Ni2Co3Ga (Cmmm)

This crystal was derived from Fe2Co3Al (Cmmm) by replacing Al by Ga, then replacing Fe by Ni.

How was it computed?
GPAW relaxed the cell in PBEsol, with GPAW's PBE PAW data sets, plane waves to 650 eV, Gaussian smearing of 0.1 eV. That geometry also served for r2SCAN (GPAW). A copy was also relaxed with the machine-learned potential PET-OMat-S.

Computing times, on virtual CPUs of a shared Intel Xeon server
Method | k-points | One run
PBEsol (GPAW) | 11×11×14 | 13 min on 8 CPUs
r2SCAN (GPAW) | 11×11×14 | 38 min on 8 CPUs
PET-OMat-S | n/a | under 1 s on 1 CPU
PBEsol+DMFT (w2dynamics) | 12×12×12 | not given
One run is the wall time to compute the 6-atom cell from scratch, at fixed geometry with those k-points, plus any analysis of its bands, orbitals and charges, which differs between methods. DMFT's k-points and times are for primitive cells, which can have fewer atoms, and one run covers its bands and all the iterations of its loop.

The cell's proportions changed by 46% as it relaxed. The density of states is a broadened average over interpolated bands, and can be 20% or more from the value at the Fermi level itself. The spins were started parallel, and another order may lie lower.

Where are the atoms?
{"space_group": "Cmmm (No. 65)", "abc_angstrom": [3.455, 10.491, 3.619], "angles": [90, 90, 90], "sites": [["Ga", "2a", 0, 0, 0], ["Ni", "4i", 0, 0.3293, 0], ["Co", "2c", 0, 0.5, 0.5], ["Co", "4j", 0, 0.1716, 0.5]]}

What does the calculation predict?
Property | PBEsol | PET-OMat-S | r2SCAN
Formation energy (eV/atom) | −0.075 | −0.069 | n/a
Spin moment per atom (μB) | 0.86 | n/a | 1.01
Volume per atom (Å³) | 10.93 | 11.32 | n/a
Bulk modulus (GPa) | n/a | 174 | n/a
Density of states at E_F (states/eV per atom) | 1.33 | n/a | 0.68

It has no band gap in PBEsol, and the states at the Fermi level are mainly Co d and Ni d. Dynamical mean-field theory (PBEsol+DMFT in w2dynamics; U = 7.3 eV and J = 0.88 eV on Co d; U = 8.5 eV and J = 0.93 eV on Ni d) describes the paramagnet at 600 K. Such results depend on U and J. The paramagnet is a Fermi liquid. It has a mass enhancement of 2.4 and unscreened d moments of up to 0.9 μB.

What is known of its stability?
At 0 K, PET-OMat-S finds no imaginary vibration in a supercell of 48 atoms.